Relaxed structures: MgAl2Se4

The Mg and Al atoms of MgAl2Se4 were arranged in different patterns on the sites that they share. All patterns used one cell of 14 atoms with 6 of these sites, and the atoms and the lattice relaxed.

MgAl2Se4 (P-42m), P-42m order, relaxed in HSE06 (VASP):
{"group": "P-42m", "cell": {"a": 5.454, "c": 5.946}, "sites": [["Al", "2f", 0, 0.5, 0.5], ["Mg", "1a", 0, 0, 0], ["Se", "4n", 0.2664, 0.2664, 0.7417]]}

MgAl2Se4 (P-42m), P-42m order, relaxed in PBEsol (VASP):
{"group": "P-42m", "cell": {"a": 5.435, "c": 5.878}, "sites": [["Al", "2f", 0, 0.5, 0.5], ["Mg", "1a", 0, 0, 0], ["Se", "4n", 0.2713, 0.2713, 0.7474]]}

MgAl2Se4 (P-42m), P-42m order, relaxed in BEEF-vdW (VASP):
{"group": "P-42m", "cell": {"a": 5.521, "c": 5.996}, "sites": [["Al", "2f", 0, 0.5, 0.5], ["Mg", "1a", 0, 0, 0], ["Se", "4n", 0.2673, 0.2673, 0.7433]]}

MgAl2Se4 (Ima2), C2 order, relaxed in PBEsol (VASP):
{"group": "Ima2", "cell": {"a": 7.932, "b": 7.967, "c": 10.912}, "sites": [["Al", "4a", 0, 0, 0.4911], ["Al", "4b", 0.25, 0.7346, 0.7491], ["Mg", "4a", 0, 0, 0.0079], ["Se", "4b", 0.25, 0.0043, 0.6287], ["Se", "4b", 0.25, 0.0222, 0.146], ["Se", "8c", 0.0111, 0.2455, 0.3637]]}

MgAl2Se4 (Ima2), C2 order, relaxed in r2SCAN (VASP):
{"group": "Ima2", "cell": {"a": 7.981, "b": 8.024, "c": 10.965}, "sites": [["Al", "4a", 0, 0, 0.5081], ["Al", "4b", 0.25, 0.2346, 0.7507], ["Mg", "4a", 0, 0, 0.9933], ["Se", "4b", 0.25, 0.5007, 0.8727], ["Se", "4b", 0.25, 0.5154, 0.3577], ["Se", "8c", 0.0063, 0.744, 0.1338]]}

MgAl2Se4 (Ima2), C2 order, relaxed in BEEF-vdW (VASP):
{"group": "Ima2", "cell": {"a": 8.082, "b": 8.116, "c": 11.083}, "sites": [["Al", "4a", 0, 0, 0.4916], ["Al", "4b", 0.25, 0.7345, 0.7494], ["Mg", "4a", 0, 0, 0.0073], ["Se", "4b", 0.25, 0.0019, 0.6276], ["Se", "4b", 0.25, 0.0159, 0.1427], ["Se", "8c", 0.007, 0.2442, 0.3657]]}
